Crystal record: Rb2AuF (Cmcm)

Rb2AuF was modelled from Rb2AuCl (Cmcm) by replacing Cl by F.

How was it computed?
Our DFT code relaxed the cell in HSE06, with our DFT code's soft PAW datasets, plane waves to 420 eV, Gaussian smearing of 0.02 eV. A copy was also relaxed with r2SCAN (our DFT code) and r2SCAN+SOC (our DFT code).

Computing times, on virtual CPUs of a shared AMD EPYC server
Method | k-points | One run
HSE06 (our DFT code) | 6×6×6 | 42 s on 8 CPUs
r2SCAN (our DFT code) | 6×6×6 | 77 s on 1 CPU
MGGAC (VASP) | 6×6×6 | not given
r2SCAN+SOC (our DFT code) | 6×6×6 | 72 s on 2 CPUs
CAM-B3LYP (our DFT code) | 4×4×4 | 79 s on 2 CPUs
One run is the wall time to compute the 8-atom cell from scratch, at fixed geometry with those k-points, plus any analysis of its bands, orbitals and charges, which differs between methods. Semilocal runs correct the energies, forces and stresses of CAM-B3LYP (our DFT code) for a coarse k-mesh, and a single run's time leaves them out.

A machine-learned potential finds that this structure, once disturbed, distorts and gains at least 11 meV per atom.

Where are the atoms?
The crystal is orthorhombic (Cmcm). Its primitive cell in extended XYZ format, in Å:
8
Lattice="0 4.5668 0 0 0 -4.61 -11.9816 2.2834 0" pbc="T T T"
F -7.298 2.283 -3.457
F -4.683 4.567 -1.152
Rb -10.055 2.283 -3.457
Rb -1.927 4.567 -1.152
Rb -4.638 2.283 -3.457
Rb -7.344 4.567 -1.152
Au -0.893 2.283 -3.457
Au -11.089 4.567 -1.152

What does the calculation predict?
Property | Method and value
Band gap (eV) | HSE06 gives 0.59, r2SCAN gives 0.47, r2SCAN+SOC gives 0.43
Formation energy (eV/atom) | HSE06 gives −1.410, r2SCAN gives −1.529, r2SCAN+SOC gives −1.509
Volume per atom (Å³) | HSE06 gives 31.53, r2SCAN gives 30.14, r2SCAN+SOC gives 30.04
Harmonic-mean electron mass (m_e) | r2SCAN gives 0.530, r2SCAN+SOC gives 0.626

In HSE06 the gap is direct. CAM-B3LYP typically makes a semiconductor's gap 2.5 eV too wide. The hybrid CAM-B3LYP in our DFT code disagrees on the band gap, giving 3.04 eV. Local-orbital WC in the program SIESTA disagrees on the band gap, giving 0.00 eV.

What is known of its stability?
At 0 K, HSE06 finds it unstable, with imaginary vibration at the zone centre (down to 68i cm⁻¹).